Relaxed structures: TaSiC2

One point defect at a time was put into TaSiC2: C vacancy (site 6 of 6); Ta-on-Si antisite (site 1 of 3). The perfect cell has 36 atoms. Its lattice was held, and the atoms relaxed.

TaSiC2 (P3m1), relaxed in PBE (Quantum ESPRESSO):
{"group": "P3m1", "cell": {"a": 3.216, "c": 16.649}, "sites": [["C", "1a", 0, 0, 0.3834], ["C", "1a", 0, 0, 0.8673], ["C", "1b", "1/3", "2/3", 0.2006], ["C", "1b", "1/3", "2/3", 0.5315], ["C", "1c", "2/3", "1/3", 0.0503], ["C", "1c", "2/3", "1/3", 0.717], ["Si", "1a", 0, 0, 0.5013], ["Si", "1c", "2/3", "1/3", 0.1687], ["Si", "1c", "2/3", "1/3", 0.8336], ["Ta", "1a", 0, 0, 0.9979], ["Ta", "1b", "1/3", "2/3", 0.3309], ["Ta", "1b", "1/3", "2/3", 0.6638]]}

A neutral C vacancy (site 6 of 6) in TaSiC2 (P3m1), 36-atom cell, relaxed in PBE (Quantum ESPRESSO):
{"group": "P31m", "cell": {"a": 5.569, "c": 16.649}, "sites": [["C", "1a", 0, 0, 0.2942], ["C", "2b", "1/3", "2/3", 0.2837], ["C", "2b", "1/3", "2/3", 0.9534], ["C", "3c", 0, 0.3333, 0.47], ["C", "3c", 0, 0.3434, 0.8021], ["C", "3c", 0, 0.6543, 0.1315], ["C", "3c", 0, 0.663, 0.6183], ["Si", "1a", 0, 0, 0.1316], ["Si", "1a", 0, 0, 0.8088], ["Si", "2b", "1/3", "2/3", 0.1678], ["Si", "2b", "1/3", "2/3", 0.8381], ["Si", "3c", 0, 0.6662, 0.5007], ["Ta", "3c", 0, 0.3269, 0.6714], ["Ta", "3c", 0, 0.3334, 0.3381], ["Ta", "3c", 0, 0.6863, 0.0027]]}

A neutral Ta-on-Si antisite (site 1 of 3) in TaSiC2 (P3m1), 36-atom cell, relaxed in PBE (Quantum ESPRESSO):
{"group": "P31m", "cell": {"a": 5.569, "c": 16.649}, "sites": [["C", "1a", 0, 0, 0.2833], ["C", "1a", 0, 0, 0.9424], ["C", "2b", "1/3", "2/3", 0.2852], ["C", "2b", "1/3", "2/3", 0.9508], ["C", "3c", 0, 0.3337, 0.4697], ["C", "3c", 0, 0.336, 0.7981], ["C", "3c", 0, 0.6304, 0.1329], ["C", "3c", 0, 0.6684, 0.617], ["Si", "1a", 0, 0, 0.8297], ["Si", "2b", "1/3", "2/3", 0.1695], ["Si", "2b", "1/3", "2/3", 0.8326], ["Si", "3c", 0, 0.6673, 0.4988], ["Ta", "1a", 0, 0, 0.1549], ["Ta", "3c", 0, 0.3314, 0.3371], ["Ta", "3c", 0, 0.3359, 0.6685], ["Ta", "3c", 0, 0.6747, 0.0028]]}
